Sr2Al2Si2PN5 (P1)

Sr2Al2Si2PN5 was derived from SrAlSiN3 (P21) by replacing 16.7% of the N by P in an ordered pattern.

Method
Our DFT code relaxed the cell in r2SCAN, with our DFT code's soft PAW datasets, plane waves to 500 eV, Gaussian smearing of 0.02 eV. That geometry also served for the hybrid HSE06 (our DFT code). A copy was also relaxed with PBEsol (our DFT code).

Computing times, on virtual CPUs of a shared AMD EPYC server
Method | k-points | One run
r2SCAN (our DFT code) | 5×5×5 | 95 s on 1 CPU
PBEsol (our DFT code) | 5×5×5 | 52 s on 1 CPU
TPSS (VASP) | 5×5×5 | not given
HSE06 (our DFT code) | 3×3×3 | 47 s on 1 CPU
HSE06+BSE (VASP) | 6×6×6 | not given
One run is the wall time to compute the 12-atom cell from scratch, at fixed geometry with those k-points, plus any analysis of its bands, orbitals and charges, which differs between methods. The time of a method with +BSE in its name includes its semilocal bands and screening, but not the run whose gap it borrows.

The formation energy's elemental references include orthorhombic P.

Properties
Method | Band gap (eV) | Formation energy (eV/atom) | Volume per atom (Å³) | Mean static permittivity
r2SCAN | 3.20 | −1.238 | 13.78 | 13.6
HSE06 | 3.82 | n/a | n/a | n/a
PBEsol | 2.66 | −1.143 | 13.70 | 14.6

In r2SCAN the gap is direct; the valence edge is mainly N p and P p. Excitons were added by the Bethe-Salpeter equation (HSE06+BSE, in VASP), on PBEsol bands moved rigidly to the gap of HSE06. The equation's k-mesh and limited bands can put its refractive index 5% off, or 10% near the absorption edge. HSE06's gap is often 1 to 3 eV too narrow in a wide-gap crystal, and about 1 eV in a thin film, which puts the excitons too low by as much, and an index up to 15% too high. In HSE06+BSE, the mean refractive index at 589 nm is 2.53.

Stability
At 0 K, r2SCAN finds no imaginary vibration at the zone centre, though the machine-learned potential PET-OMAD-S finds it unstable against strain. Its r2SCAN energy of mixing from SrAlSiN3 and SrAlSiP3 in the P21 structure is +107 meV/atom.

Structure
The crystal is triclinic (P1). Its primitive cell in extended XYZ format, in Å:
12
Lattice="6.0967 0.1778 0.1657 0.1607 5.4536 -0.1312 -2.8536 -0.2144 4.9026" pbc="T T T"
P -0.795 3.527 3.034
N 4.11 0.896 1.967
N 0.868 0.171 1.392
N 2.489 2.536 3.649
N 0.049 0.665 4.142
N 3.248 3.5 0.965
Al 0.789 2.402 4.264
Al 2.809 5.365 0.732
Si -0.422 0.13 2.517
Si 3.619 2.554 2.368
Sr 0.791 2.732 0.725
Sr 2.789 5.356 3.933